Relaxed structures: SrHN

In SrHN, every Sr atom was replaced by Ca or Ba. Each began in the structure of SrHN, and the atoms and the lattice relaxed within its symmetry.

SrHN (I4mm), relaxed in r2SCAN (our DFT code):
{"group": "I4mm", "cell": {"a": 3.785, "c": 5.994}, "sites": [["H", "2a", 0, 0, 0.5771], ["N", "2a", 0, 0, 0.4049], ["Sr", "2a", 0, 0, 0.9988]]}

SrHN (I4mm), relaxed in PBEsol (VASP):
{"group": "I4mm", "cell": {"a": 3.754, "c": 5.963}, "sites": [["H", "2a", 0, 0, 0.5786], ["N", "2a", 0, 0, 0.4035], ["Sr", "2a", 0, 0, 0.9987]]}

SrHN (I4mm), relaxed in OFR2 (VASP):
{"group": "I4mm", "cell": {"a": 3.756, "c": 5.979}, "sites": [["H", "2a", 0, 0, 0.5789], ["N", "2a", 0, 0, 0.4035], ["Sr", "2a", 0, 0, 0.9983]]}

SrHN (I4mm), relaxed in r2SCAN+D3(BJ) (our DFT code):
{"group": "I4mm", "cell": {"a": 3.765, "c": 5.962}, "sites": [["H", "2a", 0, 0, 0.5779], ["N", "2a", 0, 0, 0.4049], ["Sr", "2a", 0, 0, 0.998]]}

CaHN (I4mm), unstable to distortion according to a learned potential, relaxed in r2SCAN (our DFT code):
{"group": "I4mm", "cell": {"a": 3.522, "c": 5.658}, "sites": [["Ca", "2a", 0, 0, 0.9959], ["H", "2a", 0, 0, 0.5833], ["N", "2a", 0, 0, 0.4016]]}

CaHN (I4mm), unstable to distortion according to a learned potential, relaxed in PBEsol (VASP):
{"group": "I4mm", "cell": {"a": 3.498, "c": 5.637}, "sites": [["Ca", "2a", 0, 0, 0.9961], ["H", "2a", 0, 0, 0.5847], ["N", "2a", 0, 0, 0.4001]]}

CaHN (I4mm), unstable to distortion according to a learned potential, relaxed in OFR2 (VASP):
{"group": "I4mm", "cell": {"a": 3.496, "c": 5.641}, "sites": [["Ca", "2a", 0, 0, 0.9952], ["H", "2a", 0, 0, 0.5854], ["N", "2a", 0, 0, 0.4002]]}

CaHN (I4mm), unstable to distortion according to a learned potential, relaxed in r2SCAN+D3(BJ) (our DFT code):
{"group": "I4mm", "cell": {"a": 3.502, "c": 5.625}, "sites": [["Ca", "2a", 0, 0, 0.995], ["H", "2a", 0, 0, 0.5842], ["N", "2a", 0, 0, 0.4015]]}

CaHN (I4mm), unstable to distortion according to a learned potential, relaxed in optB88-vdW (CP2K):
{"group": "I4mm", "cell": {"a": 3.536, "c": 5.682}, "sites": [["Ca", "2a", 0, 0, 0.9952], ["H", "2a", 0, 0, 0.5848], ["N", "2a", 0, 0, 0.4008]]}

BaHN (I4mm), relaxed in r2SCAN (our DFT code):
{"group": "I4mm", "cell": {"a": 4.058, "c": 6.35}, "sites": [["Ba", "2a", 0, 0, 0.0054], ["H", "2a", 0, 0, 0.5692], ["N", "2a", 0, 0, 0.4062]]}

BaHN (I4mm), relaxed in PBEsol (VASP):
{"group": "I4mm", "cell": {"a": 4.003, "c": 6.281}, "sites": [["Ba", "2a", 0, 0, 0.0049], ["H", "2a", 0, 0, 0.5713], ["N", "2a", 0, 0, 0.4046]]}

BaHN (I4mm), relaxed in r2SCAN+D3(BJ) (our DFT code):
{"group": "I4mm", "cell": {"a": 4.036, "c": 6.32}, "sites": [["Ba", "2a", 0, 0, 0.0046], ["H", "2a", 0, 0, 0.57], ["N", "2a", 0, 0, 0.4062]]}

BaHN (I4mm), relaxed in optB88-vdW (CP2K):
{"group": "I4mm", "cell": {"a": 4.094, "c": 6.402}, "sites": [["Ba", "2a", 0, 0, 0.0028], ["H", "2a", 0, 0, 0.5713], ["N", "2a", 0, 0, 0.4068]]}

CaHN (I4mm), held on the lattice of SrHN, relaxed in r2SCAN (our DFT code):
{"group": "I4mm", "cell": {"a": 3.786, "c": 5.994}, "sites": [["Ca", "2a", 0, 0, 0.008], ["H", "2a", 0, 0, 0.5726], ["N", "2a", 0, 0, 0.4002]]}

CaHN (I4mm), held on the lattice of SrHN, relaxed in PBEsol (VASP):
{"group": "I4mm", "cell": {"a": 3.754, "c": 5.963}, "sites": [["Ca", "2a", 0, 0, 0.0077], ["H", "2a", 0, 0, 0.5742], ["N", "2a", 0, 0, 0.3989]]}

CaHN (I4mm), held on the lattice of SrHN, relaxed in OFR2 (VASP):
{"group": "I4mm", "cell": {"a": 3.756, "c": 5.979}, "sites": [["Ca", "2a", 0, 0, 0.0066], ["H", "2a", 0, 0, 0.575], ["N", "2a", 0, 0, 0.3993]]}

CaHN (I4mm), held on the lattice of SrHN, relaxed in r2SCAN+D3(BJ) (our DFT code):
{"group": "I4mm", "cell": {"a": 3.765, "c": 5.962}, "sites": [["Ca", "2a", 0, 0, 0.0066], ["H", "2a", 0, 0, 0.5738], ["N", "2a", 0, 0, 0.4004]]}

CaHN (I4mm), held on the lattice of SrHN, relaxed in optB88-vdW (CP2K):
{"group": "I4mm", "cell": {"a": 3.806, "c": 6.027}, "sites": [["Ca", "2a", 0, 0, 0.0076], ["H", "2a", 0, 0, 0.5738], ["N", "2a", 0, 0, 0.3994]]}
